Magnetic moments of Sm2PrMn2Sn2 (Cmcm)

The starting structure is that of Na2SrSn4 (C2/c), with Sr replaced by Pr, the Sn on one of its sites replaced by Mn, and Na replaced by Sm.

Method
VASP relaxed the atoms and the lattice in PBE, with PBE PAW potentials (Mn_pv, Sn_d, Pr_3, Sm_3), a 520 eV cutoff, Gaussian smearing of 0.1 eV and 4×4×5 k-points along the computed cell's own vectors. The spins are collinear and spin–orbit coupling is left out, so no moment has an orbital part. An atom's moment is the part within a sphere round it, so the atoms' moments needn't add up to the cell's. In a test, such moments on V to Ni lay typically 0.2 to 0.4 μB from measured ordered moments. In a test, a search of spin orders like the one below ended with antiparallel spins for three in four known antiferromagnets, and with parallel ones for seven in eight ferromagnets.

Computing times, on virtual CPUs of a shared server
Method | k-points | Work | Runs | Total CPU time
PBE (VASP) | 4×4×5 | 1 cell of 14 atoms, relaxed | 9 | 11 h
A total includes any relaxation, mostly from another method's geometry, and further runs for band edges, spin states, other properties or references, whose cells and meshes can differ.

A machine-learned potential finds that the relaxed structure, once disturbed, distorts and gains about 10 meV per atom or more. The 4f electrons of Pr are frozen in the core, as in Pr³⁺, so no computed moment includes theirs. By Hund's rules the free ion has 3.2 μB, from spin and orbit together, and a crystal's field can lower that. The 4f electrons of Sm are frozen in the core, as in Sm³⁺, so no computed moment includes theirs. By Hund's rules the free ion has 0.71 μB, from spin and orbit together, and a crystal's field can lower that. The PBE formation energy is against the pure elements, each relaxed by the same method, and has no fitted corrections. In a test on known compounds, such values lay typically 0.05 eV per atom from measured enthalpies, and over 0.18 in one case of ten. It doesn't show whether the crystal is stable against other compounds.

Results
Property | Method and value
Net spin moment of the 14-atom cell, without the 4f electrons of Pr and Sm | PBE gives 11.59 μB
Formation energy | PBE gives −0.187 eV/atom
Volume | PBE gives 25.67 Å³ per atom

In PBE the state given has parallel spins, and no gap or one of under 0.1 eV. Its spins started with sizes of 4 μB on Mn. The crystal was first relaxed from a start with parallel spins, and two other patterns of signs were then tried at that geometry. The first state is the one given. The nearest other had antiparallel spins that cancel, and lay 10 meV per atom of Mn above it. So small a difference leaves the true order open. The relaxation kept the symmetry of the atoms and their starting spins. Any distortions of under 0.02 Å were then averaged out. The crystal started in the space group C2/c and ended in Cmcm.

Structure
The crystal is orthorhombic, Cmcm (No. 63), with a = 17.452 Å, b = 7.010 Å, c = 5.875 Å. These and the sites are of the conventional cell, and the computed one has 14 atoms.

Element | Site | Position | Spin moment in PBE, without the 4f electrons of Pr and Sm (μB)
Mn | 8e | 0.1514, 0, 0 | 3.11
Sn | 8g | 0.4074, 0.2145, 1/4 | −0.02
Pr | 4c | 0, 0.2235, 1/4 | −0.06
Sm | 8g | 0.2055, 0.3465, 1/4 | −0.17